Relaxed structures: RuSi

Biaxial strain was applied to RuSi in the (001) plane. Positive strain is tensile. The atoms and the rest of the lattice relaxed, so that the only stress is the imposed one.

RuSi (P213), +1% biaxial strain in the (001) plane, relaxed in PBEsol (VASP):
{"group": "P2_12_12_1", "cell": {"a": 4.64, "b": 4.737, "c": 4.737}, "sites": [["Ru", "4a", 0.1188, 0.118, 0.6213], ["Si", "4a", 0.0907, 0.5862, 0.4127]]}

RuSi (P213), +2% biaxial strain in the (001) plane, relaxed in PBEsol (VASP):
{"group": "P2_12_12_1", "cell": {"a": 4.597, "b": 4.784, "c": 4.784}, "sites": [["Ru", "4a", 0.1191, 0.1179, 0.6242], ["Si", "4a", 0.0927, 0.5842, 0.4137]]}

RuSi (P213), +3% biaxial strain in the (001) plane, relaxed in PBEsol (VASP):
{"group": "P2_12_12_1", "cell": {"a": 4.555, "b": 4.831, "c": 4.831}, "sites": [["Ru", "4a", 0.1192, 0.118, 0.6267], ["Si", "4a", 0.0946, 0.5827, 0.4148]]}

RuSi (P213), +3% biaxial strain in the (001) plane, other dimensions held, relaxed in PBEsol (VASP):
{"group": "P2_12_12_1", "cell": {"a": 4.69, "b": 4.831, "c": 4.831}, "sites": [["Ru", "4a", 0.1229, 0.1221, 0.627], ["Si", "4a", 0.0904, 0.5826, 0.4149]]}
